Relaxed structures: W3MoO12

One point defect at a time was put into W3MoO12: O vacancy (site 3 of 6); O vacancy (site 4 of 6); W vacancy (site 2 of 3). The perfect cell has 32 atoms. Its lattice was held, and the atoms relaxed.

A neutral O vacancy (site 3 of 6) in W3MoO12 (P4), 32-atom cell, spin-polarized, relaxed in PBEsol (VASP):
{"group": "I4", "cell": {"a": 7.412, "c": 15.765}, "sites": [["Mo", "2a", 0, 0, 0.1208], ["Mo", "2a", 0, 0, 0.6485], ["O", "2a", 0, 0, 0.0026], ["O", "2a", 0, 0, 0.2477], ["O", "2a", 0, 0, 0.758], ["O", "4b", 0, 0.5, 0.2509], ["O", "4b", 0, 0.5, 0.4986], ["O", "8c", 0.0392, 0.2452, 0.6244], ["O", "8c", 0.0406, 0.2497, 0.1229], ["O", "8c", 0.0434, 0.7544, 0.3805], ["O", "8c", 0.0437, 0.7498, 0.8769], ["W", "2a", 0, 0, 0.3582], ["W", "2a", 0, 0, 0.8869], ["W", "4b", 0, 0.5, 0.1127], ["W", "4b", 0, 0.5, 0.3654]]}

A neutral O vacancy (site 4 of 6) in W3MoO12 (P4), 32-atom cell, spin-polarized, relaxed in PBEsol (VASP):
{"group": "I4", "cell": {"a": 7.412, "c": 15.765}, "sites": [["Mo", "4b", 0, 0.5, 0.1387], ["O", "2a", 0, 0, 0.002], ["O", "2a", 0, 0, 0.2471], ["O", "2a", 0, 0, 0.4912], ["O", "4b", 0, 0.5, 0.2509], ["O", "4b", 0, 0.5, 0.4985], ["O", "8c", 0.0391, 0.7545, 0.6271], ["O", "8c", 0.0403, 0.7492, 0.127], ["O", "8c", 0.0435, 0.2453, 0.8688], ["O", "8c", 0.0436, 0.2503, 0.3726], ["W", "2a", 0, 0, 0.1285], ["W", "2a", 0, 0, 0.3633], ["W", "2a", 0, 0, 0.6023], ["W", "2a", 0, 0, 0.891], ["W", "4b", 0, 0.5, 0.385]]}

A neutral W vacancy (site 2 of 3) in W3MoO12 (P4), 32-atom cell, spin-polarized, relaxed in PBEsol (VASP):
{"group": "I4", "cell": {"a": 7.412, "c": 15.765}, "sites": [["Mo", "4b", 0, 0.5, 0.1396], ["O", "2a", 0, 0, 0.2423], ["O", "2a", 0, 0, 0.4905], ["O", "2a", 0, 0, 0.8588], ["O", "2a", 0, 0, 0.9993], ["O", "4b", 0, 0.5, 0.2494], ["O", "4b", 0, 0.5, 0.499], ["O", "8c", 0.0113, 0.7507, 0.3704], ["O", "8c", 0.0127, 0.7545, 0.8645], ["O", "8c", 0.0395, 0.746, 0.1231], ["O", "8c", 0.0399, 0.7549, 0.6272], ["W", "2a", 0, 0, 0.107], ["W", "2a", 0, 0, 0.353], ["W", "2a", 0, 0, 0.6008], ["W", "4b", 0, 0.5, 0.3866]]}
